Relaxed structures from a DFT study of interstitial Cr in TiO2 (P42/mnm)

They can include metastable forms and reference structures, such as a clean host or a free molecule. Learned potentials proposed many of the starting structures, and made any amorphous part.

A periodic cell (CrO52Ti26, charge +4, atomic moments summing to 1.8 μB), relaxed in r2SCAN:
79
Lattice="9.1927 0 -2.9531 0 4.5963 -8.8593 4.5963 9.1927 0" pbc="T T T"
Ti 6.887 7 -10.377
O 10.144 12.905 -10.372
O 8.249 5.483 -10.284
O 10.117 8.327 -10.337
O 8.274 10.055 -10.327
Ti 11.502 11.396 -10.28
O 10.607 6.039 -8.867
O 1.292 6.091 -8.856
O 6.011 6.061 -8.855
O 3.231 7.778 -8.856
O 7.828 7.805 -8.862
Ti 4.591 9.197 -8.853
O 5.969 10.61 -8.853
O 7.906 12.293 -8.859
O 12.448 12.361 -8.879
Cr 2.297 4.592 -8.846
Ti 4.974 4.568 -8.844
Ti 9.279 4.666 -8.828
Ti 9.23 9.153 -8.827
O 10.588 10.605 -8.825
O 1.089 3.846 -7.56
O 3.544 5.364 -7.531
O 8.313 5.494 -7.42
Ti 6.936 6.964 -7.372
O 5.539 8.33 -7.379
O 10.123 8.305 -7.367
O 3.685 10.049 -7.364
O 8.287 10.045 -7.366
Ti 11.599 11.48 -7.384
O 5.577 3.72 -7.324
Ti 11.506 6.898 -7.301
Ti 2.317 7.054 -7.312
O 12.925 10.073 -7.346
Ti 6.913 11.311 -7.33
O 3.201 3.159 -5.918
O 7.808 3.192 -5.887
Ti 4.55 4.574 -5.898
Ti 9.12 4.576 -5.926
O 5.952 6.027 -5.941
O 10.571 6.015 -5.905
O 3.253 7.778 -5.883
O 7.819 7.777 -5.894
Ti 4.629 9.154 -5.891
Ti 9.265 9.214 -5.866
O 5.96 10.616 -5.891
O 10.582 10.598 -5.915
O 5.463 3.718 -4.456
Ti 6.887 6.885 -4.5
O 12.812 10.069 -4.475
Ti 2.301 2.309 -4.426
Ti 6.788 2.304 -4.413
O 0.923 3.714 -4.427
O 10.105 3.743 -4.438
O 3.673 5.481 -4.44
O 8.267 5.485 -4.432
Ti 11.442 6.845 -4.432
O 5.524 8.307 -4.407
O 10.076 8.299 -4.376
O 8.277 10.074 -4.415
O 3.239 3.172 -2.954
O 7.802 3.183 -2.977
Ti 9.175 4.637 -2.968
O 5.943 6.01 -2.968
Ti 9.097 9.134 -2.956
Ti 13.414 9.223 -2.953
O 1.4 1.432 -2.928
O 5.945 1.434 -2.919
Ti 4.564 4.638 -2.948
O 10.566 5.984 -2.935
O 12.381 7.728 -2.942
O 3.239 7.76 -2.906
O 7.783 7.753 -2.936
Ti 4.659 9.217 -2.946
Ti 2.284 2.472 -1.517
O 5.514 3.744 -1.482
O 3.659 5.462 -1.467
Ti 6.88 6.729 -1.538
O 3.515 0.75 -1.287
O 5.648 8.424 -1.317

A periodic cell (CrO52Ti26, charge +2, atomic moments summing to 1.8 μB), relaxed in r2SCAN:
79
Lattice="9.1927 0 -2.9531 0 4.5963 -8.8593 4.5963 9.1927 0" pbc="T T T"
Ti 6.849 6.958 -10.356
O 10.157 12.909 -10.392
O 8.208 5.486 -10.262
O 10.102 8.347 -10.32
O 8.262 10.046 -10.34
Ti 11.506 11.42 -10.311
Ti 4.875 4.515 -8.858
O 10.575 6.036 -8.857
O 1.225 6.161 -8.851
O 7.8 7.805 -8.858
O 5.952 10.619 -8.856
O 7.946 12.232 -8.854
O 12.444 12.357 -8.87
Cr 2.287 4.599 -8.85
Ti 9.247 4.621 -8.842
O 5.972 6.044 -8.848
O 3.221 7.777 -8.848
Ti 4.591 9.195 -8.85
Ti 9.189 9.189 -8.842
O 10.568 10.625 -8.834
O 1.038 3.816 -7.5
O 3.53 5.38 -7.499
O 8.29 5.493 -7.412
Ti 6.926 6.919 -7.386
O 5.519 8.325 -7.378
O 10.109 8.313 -7.373
O 8.266 10.036 -7.353
O 3.678 10.057 -7.363
Ti 11.572 11.478 -7.377
O 5.571 3.724 -7.321
Ti 11.48 6.906 -7.332
Ti 2.289 7.021 -7.327
O 12.903 10.076 -7.348
Ti 6.889 11.377 -7.348
O 3.199 3.171 -5.912
O 7.799 3.197 -5.885
Ti 4.538 4.585 -5.904
Ti 9.148 4.589 -5.914
O 5.938 6.027 -5.928
O 10.559 6.029 -5.902
O 3.228 7.787 -5.885
O 7.807 7.77 -5.895
Ti 4.624 9.156 -5.895
Ti 9.226 9.205 -5.89
O 5.959 10.607 -5.887
O 10.564 10.603 -5.914
O 5.46 3.723 -4.45
Ti 6.874 6.877 -4.482
O 12.792 10.075 -4.479
Ti 2.29 2.292 -4.422
Ti 6.794 2.32 -4.429
O 0.91 3.715 -4.421
O 10.1 3.759 -4.447
O 3.661 5.495 -4.436
O 8.256 5.483 -4.425
Ti 11.453 6.879 -4.416
O 5.513 8.302 -4.407
O 10.073 8.304 -4.386
O 8.262 10.081 -4.422
O 3.213 3.189 -2.957
O 7.795 3.172 -2.963
Ti 9.172 4.604 -2.967
O 5.943 6.008 -2.959
Ti 9.113 9.158 -2.958
Ti 8.89 0.094 -2.94
O 1.376 1.434 -2.931
O 5.923 1.442 -2.927
Ti 4.544 4.637 -2.947
O 10.565 5.992 -2.939
O 3.231 7.769 -2.917
O 7.79 7.761 -2.94
O 12.391 7.754 -2.949
Ti 4.627 9.202 -2.943
Ti 2.289 2.417 -1.496
O 5.496 3.741 -1.479
O 3.652 5.472 -1.466
Ti 6.883 6.779 -1.522
O 3.533 0.788 -1.34
O 5.64 8.418 -1.346

A periodic cell (CrO52Ti26), relaxed in r2SCAN:
79
Lattice="9.1927 0 -2.9531 0 4.5963 -8.8593 4.5963 9.1927 0" pbc="T T T"
O 10.197 12.906 -10.396
O 8.196 5.484 -10.256
Ti 6.86 6.97 -10.331
O 10.117 8.338 -10.315
O 8.273 10.044 -10.349
Ti 11.517 11.413 -10.331
Ti 4.887 4.492 -8.855
Cr 2.296 4.58 -8.851
O 1.175 6.158 -8.858
O 3.242 7.754 -8.856
O 7.808 7.799 -8.85
Ti 4.597 9.198 -8.852
Ti 9.173 9.211 -8.863
O 5.958 10.628 -8.855
O 8.034 12.216 -8.853
O 12.454 12.354 -8.87
Ti 9.216 4.593 -8.82
O 5.973 6.043 -8.844
O 10.584 6.014 -8.843
O 10.577 10.63 -8.839
O 1.01 3.857 -7.464
O 3.577 5.334 -7.474
O 8.29 5.489 -7.389
Ti 2.307 6.887 -7.397
Ti 11.492 6.933 -7.412
O 5.531 8.323 -7.379
O 10.12 8.316 -7.375
O 8.27 10.043 -7.359
O 3.686 10.052 -7.369
O 12.902 10.071 -7.361
Ti 11.579 11.449 -7.371
Ti 6.893 11.513 -7.39
O 5.608 3.726 -7.318
Ti 6.948 6.904 -7.345
O 3.216 3.191 -5.893
O 7.819 3.181 -5.882
Ti 4.578 4.609 -5.899
Ti 9.207 4.591 -5.868
O 5.95 6.027 -5.924
O 10.571 6.022 -5.906
O 3.235 7.77 -5.9
O 7.82 7.774 -5.893
Ti 4.664 9.161 -5.903
Ti 9.188 9.21 -5.924
O 5.969 10.615 -5.893
O 10.572 10.61 -5.916
Ti 11.449 6.899 -4.457
O 12.781 10.064 -4.477
Ti 2.299 2.302 -4.43
Ti 6.815 2.342 -4.435
O 0.914 3.704 -4.414
O 5.486 3.722 -4.438
O 10.125 3.743 -4.44
O 3.681 5.498 -4.43
O 8.269 5.476 -4.426
Ti 6.896 6.85 -4.396
O 5.514 8.293 -4.416
O 10.099 8.302 -4.405
O 8.285 10.085 -4.428
O 1.384 1.405 -2.952
O 3.227 3.173 -2.952
O 7.812 3.158 -2.958
O 5.958 6.019 -2.953
O 12.415 7.747 -2.951
O 7.809 7.778 -2.962
Ti 9.167 9.193 -2.971
Ti 8.905 0.109 -2.936
O 5.937 1.44 -2.924
Ti 4.533 4.631 -2.939
Ti 9.219 4.577 -2.928
O 10.584 5.993 -2.944
O 3.241 7.761 -2.922
Ti 4.622 9.184 -2.945
Ti 2.307 2.286 -1.467
O 5.513 3.741 -1.479
O 3.661 5.467 -1.465
Ti 6.893 6.904 -1.452
O 3.583 0.734 -1.375
O 5.613 8.454 -1.375

A periodic cell (CrO52Ti26, atomic moments summing to 1.8 μB), relaxed in r2SCAN:
79
Lattice="9.1927 0 -2.9531 0 4.5963 -8.8593 4.5963 9.1927 0" pbc="T T T"
O 10.174 12.908 -10.399
O 8.217 5.48 -10.26
Ti 6.871 6.962 -10.349
O 10.127 8.348 -10.318
O 8.262 10.039 -10.34
Ti 11.515 11.422 -10.313
Ti 4.895 4.503 -8.855
Cr 2.301 4.597 -8.852
O 5.983 6.034 -8.851
O 10.585 6.038 -8.852
O 7.808 7.792 -8.861
Ti 4.6 9.195 -8.853
O 5.957 10.611 -8.856
O 7.97 12.227 -8.854
O 12.457 12.359 -8.87
Ti 9.25 4.603 -8.837
O 1.23 6.161 -8.85
O 3.24 7.776 -8.849
Ti 9.192 9.194 -8.848
O 10.575 10.63 -8.835
O 1.046 3.823 -7.501
O 3.553 5.367 -7.499
O 8.29 5.482 -7.409
Ti 6.94 6.907 -7.376
O 5.535 8.32 -7.383
O 10.133 8.316 -7.373
O 8.266 10.029 -7.354
O 3.692 10.053 -7.358
O 12.911 10.067 -7.356
Ti 6.897 11.393 -7.358
Ti 11.578 11.465 -7.371
O 5.591 3.724 -7.315
Ti 11.486 6.914 -7.345
Ti 2.301 6.99 -7.34
O 3.213 3.166 -5.912
O 7.816 3.183 -5.882
Ti 4.558 4.594 -5.895
Ti 9.168 4.593 -5.9
O 5.948 6.02 -5.935
O 10.568 6.025 -5.9
O 3.242 7.784 -5.883
O 7.82 7.763 -5.9
Ti 4.646 9.145 -5.897
Ti 9.223 9.197 -5.899
O 5.971 10.602 -5.886
O 10.573 10.606 -5.917
Ti 6.9 6.874 -4.456
O 12.798 10.065 -4.481
Ti 2.299 2.299 -4.423
Ti 6.813 2.324 -4.429
O 0.918 3.707 -4.418
O 5.48 3.723 -4.443
O 10.124 3.762 -4.444
O 3.679 5.501 -4.441
O 8.256 5.474 -4.427
Ti 11.451 6.887 -4.426
O 5.518 8.289 -4.403
O 10.098 8.307 -4.39
O 8.278 10.083 -4.429
O 3.226 3.189 -2.96
O 7.815 3.159 -2.964
O 5.957 6.007 -2.963
Ti 9.135 9.187 -2.964
Ti 8.901 0.093 -2.941
O 1.386 1.433 -2.933
O 5.931 1.431 -2.929
Ti 4.55 4.646 -2.948
Ti 9.194 4.595 -2.949
O 10.582 5.997 -2.938
O 3.249 7.771 -2.913
O 7.804 7.752 -2.947
O 12.407 7.756 -2.949
Ti 4.64 9.198 -2.947
Ti 2.301 2.398 -1.488
O 5.505 3.736 -1.488
O 3.66 5.468 -1.462
Ti 6.897 6.802 -1.505
O 3.557 0.774 -1.344
O 5.644 8.425 -1.346

A periodic cell (CrO52Ti26, charge +6), relaxed in r2SCAN:
79
Lattice="9.1927 0 -2.9531 0 4.5963 -8.8593 4.5963 9.1927 0" pbc="T T T"
Ti 6.831 7.098 -10.377
O 10.059 8.391 -10.375
Ti 11.451 11.255 -10.376
O 8.224 10.121 -10.313
O 10.232 12.917 -10.338
O 8.077 5.353 -10.213
Ti 6.461 4.499 -8.881
Ti 9.452 4.637 -8.876
Cr 2.691 4.788 -8.861
O 10.563 6.104 -8.888
O 5.889 6.233 -8.864
O 3.19 7.824 -8.872
O 7.841 7.817 -8.877
Ti 4.596 9.209 -8.878
O 5.935 10.654 -8.856
O 12.409 12.326 -8.875
O 1.351 6.022 -8.841
Ti 9.159 9.218 -8.829
O 10.578 10.574 -8.835
O 7.807 12.401 -8.845
O 1.077 3.866 -7.505
O 3.459 5.414 -7.542
O 8.099 5.391 -7.526
O 5.659 3.742 -7.397
Ti 6.898 7.06 -7.384
O 10.107 8.347 -7.374
O 5.544 8.402 -7.377
O 3.677 10.043 -7.368
O 8.251 10.089 -7.366
Ti 11.507 6.929 -7.317
Ti 2.231 7.197 -7.336
O 12.92 10.053 -7.324
Ti 6.821 11.346 -7.307
Ti 11.545 11.31 -7.317
Ti 9.014 4.584 -6.008
O 5.929 6.077 -5.952
O 7.806 3.148 -5.887
O 3.225 3.18 -5.942
Ti 4.69 4.519 -5.907
O 10.524 6.046 -5.948
O 3.236 7.811 -5.901
O 7.823 7.801 -5.897
Ti 4.607 9.173 -5.862
Ti 9.218 9.19 -5.9
O 10.55 10.6 -5.877
O 5.932 10.66 -5.86
O 5.492 3.737 -4.454
O 3.672 5.483 -4.512
O 8.199 5.511 -4.471
Ti 11.463 6.846 -4.503
Ti 6.86 6.925 -4.497
Ti 2.41 2.282 -4.432
Ti 6.85 2.258 -4.383
O 0.919 3.772 -4.415
O 10.016 3.796 -4.449
O 10.099 8.317 -4.392
O 5.537 8.351 -4.402
O 12.837 10.049 -4.419
O 8.285 10.081 -4.382
O 7.804 3.201 -2.98
Ti 4.496 4.698 -3.004
Ti 9.047 4.718 -2.993
O 10.511 6.002 -2.991
O 5.9 6.069 -2.986
O 12.406 7.688 -2.959
Ti 9.223 9.082 -2.964
O 1.388 1.478 -2.927
O 5.927 1.458 -2.908
O 3.215 3.215 -2.947
O 3.248 7.764 -2.929
O 7.811 7.782 -2.917
Ti 13.473 9.148 -2.896
Ti 4.733 9.233 -2.885
Ti 6.794 6.8 -1.569
Ti 2.162 2.59 -1.531
O 5.51 3.818 -1.518
O 3.632 5.472 -1.483
O 3.457 0.815 -1.314
O 5.683 8.463 -1.326

A periodic cell (CrO52Ti26, charge +1, atomic moments summing to 0.9 μB), relaxed in r2SCAN:
79
Lattice="9.1927 0 -2.9531 0 4.5963 -8.8593 4.5963 9.1927 0" pbc="T T T"
Ti 6.85 6.962 -10.357
O 10.158 12.904 -10.396
O 8.206 5.489 -10.261
O 10.11 8.348 -10.316
O 8.257 10.045 -10.341
Ti 11.509 11.421 -10.309
Ti 4.885 4.51 -8.86
Cr 2.288 4.6 -8.851
O 5.973 6.039 -8.853
O 10.573 6.039 -8.853
O 7.797 7.798 -8.863
Ti 4.59 9.197 -8.852
O 5.948 10.614 -8.856
O 7.954 12.231 -8.857
O 12.446 12.36 -8.872
Ti 9.252 4.617 -8.836
O 1.22 6.163 -8.846
O 3.224 7.782 -8.848
Ti 9.182 9.195 -8.847
O 10.565 10.631 -8.833
O 1.03 3.83 -7.499
O 3.54 5.365 -7.499
O 8.28 5.488 -7.409
Ti 6.932 6.917 -7.38
O 5.519 8.323 -7.38
O 10.112 8.312 -7.375
O 8.255 10.032 -7.352
O 3.678 10.057 -7.363
O 12.902 10.075 -7.352
Ti 6.886 11.395 -7.359
Ti 11.579 11.473 -7.378
O 5.573 3.721 -7.321
Ti 11.485 6.916 -7.34
Ti 2.293 7.003 -7.34
O 3.201 3.169 -5.911
O 7.795 3.191 -5.881
Ti 4.535 4.594 -5.907
Ti 9.15 4.596 -5.901
O 5.94 6.022 -5.933
O 10.553 6.029 -5.898
O 3.226 7.789 -5.878
O 7.809 7.765 -5.899
Ti 4.632 9.155 -5.893
Ti 9.216 9.199 -5.901
O 5.959 10.606 -5.887
O 10.567 10.605 -5.918
Ti 6.871 6.871 -4.465
O 12.789 10.075 -4.477
Ti 2.287 2.297 -4.422
Ti 6.786 2.324 -4.425
O 0.903 3.713 -4.416
O 5.463 3.72 -4.447
O 10.11 3.764 -4.447
O 3.664 5.5 -4.436
O 8.252 5.483 -4.422
Ti 11.442 6.881 -4.426
O 5.508 8.297 -4.407
O 10.083 8.307 -4.391
O 8.268 10.083 -4.428
O 3.213 3.189 -2.957
O 7.801 3.165 -2.965
Ti 4.541 4.639 -2.952
Ti 9.179 4.598 -2.956
O 5.946 6.006 -2.964
Ti 9.108 9.167 -2.967
Ti 8.883 0.096 -2.938
O 1.373 1.436 -2.932
O 5.919 1.435 -2.925
O 10.569 5.997 -2.937
O 3.232 7.775 -2.914
O 7.791 7.757 -2.945
O 12.39 7.758 -2.947
Ti 4.633 9.198 -2.937
Ti 2.291 2.401 -1.487
O 5.495 3.741 -1.481
O 3.653 5.473 -1.467
Ti 6.881 6.796 -1.506
O 3.544 0.773 -1.344
O 5.631 8.431 -1.345

A periodic cell (CrO52Ti26, charge +3, atomic moments summing to 2.7 μB), relaxed in r2SCAN:
79
Lattice="9.1927 0 -2.9531 0 4.5963 -8.8593 4.5963 9.1927 0" pbc="T T T"
Ti 6.877 6.985 -10.364
O 10.166 12.906 -10.386
O 8.225 5.48 -10.272
O 10.116 8.341 -10.323
O 8.273 10.041 -10.338
Ti 11.511 11.405 -10.293
Ti 4.946 4.539 -8.856
Cr 2.3 4.597 -8.852
Ti 9.289 4.638 -8.854
O 10.599 6.031 -8.862
O 1.252 6.158 -8.855
O 3.23 7.78 -8.851
O 7.82 7.806 -8.861
Ti 4.594 9.196 -8.852
O 5.968 10.608 -8.855
O 7.944 12.227 -8.852
O 12.444 12.354 -8.873
O 5.999 6.044 -8.85
Ti 9.218 9.171 -8.823
O 10.585 10.614 -8.831
O 1.042 3.828 -7.521
O 3.557 5.368 -7.516
O 8.308 5.494 -7.419
Ti 6.941 6.945 -7.376
O 5.535 8.324 -7.379
O 10.122 8.307 -7.371
O 8.279 10.033 -7.352
O 3.69 10.054 -7.364
Ti 11.601 11.471 -7.376
O 5.578 3.72 -7.323
Ti 11.514 6.911 -7.32
Ti 2.29 7.029 -7.329
O 12.922 10.072 -7.348
Ti 6.923 11.345 -7.349
O 3.201 3.169 -5.914
O 7.809 3.195 -5.888
Ti 4.542 4.584 -5.914
Ti 9.128 4.593 -5.934
O 5.954 6.025 -5.933
O 10.574 6.024 -5.91
O 3.245 7.782 -5.893
O 7.816 7.768 -5.89
Ti 4.635 9.155 -5.892
Ti 9.257 9.201 -5.86
O 5.97 10.609 -5.891
O 10.58 10.594 -5.914
O 5.466 3.719 -4.454
O 10.112 3.755 -4.451
Ti 6.879 6.875 -4.48
O 12.811 10.069 -4.478
Ti 2.299 2.305 -4.424
Ti 6.787 2.314 -4.424
O 0.917 3.711 -4.426
O 3.678 5.489 -4.441
O 8.266 5.482 -4.427
Ti 11.441 6.855 -4.424
O 5.52 8.3 -4.406
O 10.081 8.295 -4.379
O 8.28 10.078 -4.417
O 3.228 3.181 -2.955
O 7.803 3.173 -2.971
Ti 9.181 4.616 -2.973
O 5.952 6.007 -2.954
Ti 8.847 0.059 -2.943
O 1.399 1.426 -2.93
O 5.947 1.438 -2.926
Ti 4.561 4.637 -2.949
O 10.571 5.982 -2.937
O 12.391 7.746 -2.948
O 3.239 7.762 -2.913
O 7.792 7.76 -2.939
Ti 4.662 9.206 -2.932
Ti 9.096 9.157 -2.939
Ti 2.275 2.447 -1.496
O 5.509 3.737 -1.481
O 3.662 5.467 -1.466
Ti 6.909 6.757 -1.515
O 3.558 0.768 -1.326
O 5.641 8.425 -1.333

A periodic cell (CrO52Ti26, charge +5, atomic moments summing to 0.9 μB), relaxed in r2SCAN:
79
Lattice="9.1927 0 -2.9531 0 4.5963 -8.8593 4.5963 9.1927 0" pbc="T T T"
Ti 6.825 7.096 -10.365
O 10.081 8.364 -10.373
Ti 11.471 11.262 -10.37
O 8.247 10.091 -10.312
O 10.245 12.92 -10.335
O 8.067 5.369 -10.196
Cr 2.629 4.764 -9.008
Ti 6.45 4.5 -8.867
Ti 9.458 4.622 -8.877
O 10.54 6.114 -8.851
O 5.889 6.234 -8.857
O 3.198 7.829 -8.869
O 7.846 7.81 -8.869
Ti 4.592 9.238 -8.899
O 5.923 10.641 -8.864
O 12.41 12.334 -8.864
O 1.337 6.066 -8.838
Ti 9.226 9.161 -8.843
O 10.583 10.576 -8.834
O 7.806 12.323 -8.813
O 1.024 3.853 -7.487
O 3.406 5.408 -7.513
O 8.079 5.388 -7.508
O 5.657 3.74 -7.384
Ti 6.903 7.069 -7.372
O 10.119 8.349 -7.357
O 5.543 8.399 -7.379
O 3.685 10.051 -7.364
O 8.249 10.059 -7.368
Ti 6.878 11.356 -7.355
Ti 11.506 6.934 -7.315
Ti 2.306 7.107 -7.338
O 12.925 10.058 -7.322
Ti 11.545 11.306 -7.314
Ti 4.559 4.578 -6.037
Ti 9.009 4.602 -5.995
O 5.906 6.086 -5.951
O 3.211 3.179 -5.928
O 7.807 3.151 -5.888
O 10.525 6.056 -5.938
O 3.243 7.811 -5.892
O 7.824 7.787 -5.883
Ti 4.646 9.167 -5.869
Ti 9.181 9.2 -5.886
O 10.545 10.601 -5.881
O 5.944 10.656 -5.868
O 5.468 3.755 -4.496
O 10.025 3.805 -4.455
O 3.661 5.498 -4.512
O 8.194 5.503 -4.455
Ti 11.48 6.842 -4.496
Ti 6.824 6.887 -4.482
Ti 2.369 2.266 -4.424
Ti 6.789 2.321 -4.396
O 0.913 3.768 -4.404
O 10.102 8.32 -4.394
O 5.542 8.354 -4.39
O 8.283 10.075 -4.379
O 12.828 10.053 -4.424
Ti 4.533 4.671 -3.059
O 3.216 3.223 -2.963
O 7.799 3.196 -2.978
Ti 9.081 4.684 -2.981
O 10.522 6.006 -2.98
O 5.907 6.075 -2.957
O 12.418 7.704 -2.959
Ti 9.234 9.076 -2.958
O 1.376 1.487 -2.924
O 5.93 1.468 -2.911
O 3.26 7.765 -2.915
O 7.826 7.773 -2.914
Ti 13.462 9.194 -2.879
Ti 4.696 9.253 -2.878
Ti 2.181 2.614 -1.53
O 5.509 3.811 -1.519
O 3.63 5.465 -1.495
Ti 6.877 6.799 -1.525
O 3.472 0.848 -1.362
O 5.748 8.506 -1.293

A periodic cell (CrO52Ti26, charge +6), relaxed in r2SCAN:
79
Lattice="9.1927 0 -2.9531 0 4.5963 -8.8593 4.5963 9.1927 0" pbc="T T T"
O 10.154 12.929 -10.393
O 8.268 5.404 -10.324
Ti 9.612 6.778 -10.344
Ti 6.634 6.933 -10.323
O 10.152 8.512 -10.35
O 8.213 10.099 -10.338
Ti 11.464 11.424 -10.342
Ti 4.685 4.447 -8.966
O 7.992 7.639 -8.986
O 1.226 6.002 -8.861
O 10.431 6.004 -8.87
Ti 4.645 9.477 -8.915
O 6.01 10.67 -8.852
O 12.402 12.302 -8.87
O 7.854 12.394 -8.877
Ti 9.202 4.337 -8.821
Ti 9.179 9.338 -8.843
O 10.528 10.667 -8.848
O 5.824 6.14 -8.748
O 3.419 7.685 -8.703
O 5.561 3.729 -7.386
O 8.262 5.362 -7.381
O 3.694 5.48 -7.384
Ti 7.192 6.824 -7.417
Ti 11.392 6.771 -7.39
Cr 4.184 7.062 -7.38
O 5.523 8.295 -7.409
O 10.15 8.327 -7.439
O 3.679 10.086 -7.381
O 8.261 10.067 -7.365
O 12.861 10.073 -7.39
Ti 7.028 11.578 -7.388
O 5.528 12.853 -7.396
Ti 11.463 11.486 -7.323
O 5.825 6.139 -6.053
O 3.418 7.684 -6.063
O 10.55 5.991 -5.954
O 7.839 3.126 -5.882
O 3.279 3.209 -5.902
O 7.849 7.748 -5.924
Ti 9.278 9.174 -5.946
Ti 4.707 9.456 -5.85
O 10.584 10.611 -5.877
O 6.039 10.672 -5.912
Ti 4.766 4.47 -5.811
Ti 9.211 4.475 -5.848
O 8.203 5.449 -4.49
O 3.672 5.451 -4.473
Ti 6.819 6.941 -4.486
Ti 11.399 6.94 -4.455
O 5.503 8.351 -4.477
O 8.293 10.084 -4.464
Ti 7.022 2.212 -4.372
Ti 2.411 2.322 -4.382
O 0.954 3.663 -4.398
O 5.595 3.742 -4.366
O 10.135 3.73 -4.375
O 10.103 8.322 -4.432
O 12.843 9.989 -4.437
O 5.946 1.445 -2.958
Ti 4.515 4.635 -2.966
Ti 9.112 4.749 -3
O 5.948 6.05 -2.986
O 10.517 6.055 -2.983
O 3.178 7.74 -3.018
O 12.389 7.707 -2.974
O 7.79 7.789 -3.015
Ti 4.504 9.087 -2.979
Ti 9.107 9.235 -2.994
O 1.399 1.397 -2.935
O 3.219 3.168 -2.889
O 7.968 3.051 -2.823
Ti 6.889 6.899 -1.578
Ti 2.194 2.17 -1.496
O 5.513 3.791 -1.458
O 3.638 5.495 -1.487
O 5.507 8.283 -1.518
O 3.677 0.867 -1.444
Ti 4.578 8.966 -0.042

A periodic cell (CrO52Ti26, charge +4, atomic moments summing to 1.8 μB), relaxed in r2SCAN:
79
Lattice="9.1927 0 -2.9531 0 4.5963 -8.8593 4.5963 9.1927 0" pbc="T T T"
O 8.287 5.497 -10.358
O 8.293 10.057 -10.364
O 10.084 12.925 -10.363
Ti 6.908 6.879 -10.309
O 10.134 8.319 -10.333
Ti 11.44 11.527 -10.345
Ti 9.15 4.661 -8.907
O 1.389 6.03 -8.859
O 10.566 6.02 -8.859
O 3.238 7.767 -8.856
Ti 9.189 9.173 -8.858
O 6.005 10.603 -8.899
O 10.563 10.616 -8.883
O 7.805 12.375 -8.874
O 12.36 12.394 -8.908
Ti 4.621 4.528 -8.825
O 6.011 5.995 -8.824
O 7.813 7.776 -8.847
Ti 4.681 9.122 -8.829
O 0.911 3.725 -7.385
O 5.491 3.701 -7.37
O 3.677 5.474 -7.387
O 8.286 5.459 -7.368
Ti 2.358 6.844 -7.386
Ti 6.914 6.848 -7.391
Ti 11.441 6.927 -7.405
O 10.086 8.339 -7.369
O 3.639 10.065 -7.435
O 8.243 10.077 -7.402
O 12.852 10.12 -7.396
Ti 6.82 11.538 -7.388
Ti 11.475 11.503 -7.433
O 5.543 8.324 -7.339
Ti 9.212 4.426 -5.989
Ti 9.171 9.37 -5.977
O 3.2 3.165 -5.918
O 7.81 3.165 -5.915
Ti 4.51 4.56 -5.882
O 5.926 6.018 -5.947
O 3.18 7.787 -5.877
Ti 4.497 9.267 -5.947
O 5.948 10.624 -5.922
O 10.565 10.634 -5.911
O 10.419 6.132 -5.759
O 7.965 7.658 -5.751
Ti 2.267 2.254 -4.452
O 0.928 3.714 -4.461
Cr 9.186 6.899 -4.463
Ti 6.894 2.302 -4.439
O 5.514 3.724 -4.44
O 10.128 3.712 -4.44
O 8.183 5.411 -4.426
O 3.641 5.468 -4.405
Ti 6.522 6.882 -4.423
Ti 11.857 6.919 -4.438
O 5.471 8.363 -4.449
O 10.198 8.384 -4.427
O 8.252 10.079 -4.435
O 12.863 10.076 -4.423
O 10.423 6.134 -3.128
O 7.952 7.667 -3.126
O 1.368 1.442 -2.955
O 5.97 1.446 -2.956
O 3.218 3.163 -2.965
O 7.813 3.16 -2.956
Ti 4.582 4.51 -2.965
O 3.248 7.783 -3.009
Ti 9.217 4.431 -2.915
O 5.927 6.019 -2.906
O 12.455 7.774 -2.917
Ti 4.598 9.287 -2.947
Ti 9.166 9.362 -2.893
O 3.661 0.883 -1.459
Ti 2.33 2.346 -1.463
O 5.522 3.68 -1.478
O 3.711 5.435 -1.465
Ti 6.964 6.836 -1.464
O 5.535 8.334 -1.52
Ti 0.091 0.022 -0.045

A periodic cell (CrO52Ti26, charge +5, atomic moments summing to 0.9 μB), relaxed in r2SCAN:
79
Lattice="9.1927 0 -2.9531 0 4.5963 -8.8593 4.5963 9.1927 0" pbc="T T T"
O 10.15 8.513 -10.355
Ti 11.45 11.45 -10.353
O 10.146 12.934 -10.378
O 8.262 5.409 -10.321
Ti 9.611 6.78 -10.341
Ti 6.632 6.923 -10.319
O 8.213 10.096 -10.341
O 7.998 7.641 -8.988
Ti 4.63 4.446 -8.921
O 1.22 6.006 -8.861
O 10.422 6.004 -8.87
Ti 4.607 9.438 -8.908
O 5.997 10.657 -8.855
O 10.535 10.667 -8.852
O 12.4 12.312 -8.87
O 7.844 12.361 -8.872
Ti 9.203 4.341 -8.814
Ti 9.194 9.349 -8.84
O 5.808 6.152 -8.734
O 3.424 7.713 -8.737
O 5.574 3.712 -7.386
O 3.703 5.384 -7.384
O 8.257 5.376 -7.381
Ti 7.188 6.848 -7.411
Cr 4.207 7.028 -7.391
O 5.535 8.328 -7.407
O 10.151 8.34 -7.44
O 3.673 10.106 -7.383
O 8.258 10.055 -7.364
O 12.866 10.077 -7.385
Ti 6.997 11.545 -7.371
O 5.524 12.853 -7.393
Ti 11.484 11.487 -7.322
O 5.821 6.141 -6.056
O 10.571 6.01 -5.987
O 3.425 7.711 -6.047
O 7.847 3.135 -5.88
O 3.264 3.176 -5.893
Ti 4.711 4.469 -5.853
Ti 9.232 4.509 -5.856
O 7.857 7.75 -5.918
Ti 9.287 9.177 -5.927
Ti 4.676 9.413 -5.869
O 10.591 10.613 -5.879
O 6.022 10.655 -5.904
O 3.669 5.453 -4.476
O 8.21 5.456 -4.492
Ti 2.257 6.819 -4.498
Ti 6.812 6.942 -4.485
Ti 11.415 6.923 -4.489
O 5.522 8.359 -4.457
O 8.293 10.073 -4.452
Ti 7.011 2.23 -4.37
Ti 2.387 2.278 -4.367
O 0.949 3.661 -4.398
O 5.582 3.739 -4.384
O 10.145 3.747 -4.381
O 10.111 8.314 -4.435
O 12.843 9.998 -4.434
O 5.949 1.442 -2.955
Ti 4.525 4.612 -2.989
Ti 9.119 4.755 -3.002
O 5.949 6.044 -2.991
O 10.522 6.06 -2.989
O 12.386 7.716 -2.983
O 3.191 7.756 -3.023
O 7.791 7.778 -3.003
Ti 4.53 9.126 -2.975
Ti 9.114 9.202 -2.974
O 1.407 1.409 -2.902
O 3.221 3.166 -2.896
O 7.965 3.06 -2.829
Ti 6.87 6.878 -1.557
O 5.528 3.793 -1.476
O 3.643 5.495 -1.502
O 5.506 8.285 -1.513
O 3.672 0.862 -1.447
Ti 2.235 2.213 -1.443
Ti 4.57 8.973 -0.042
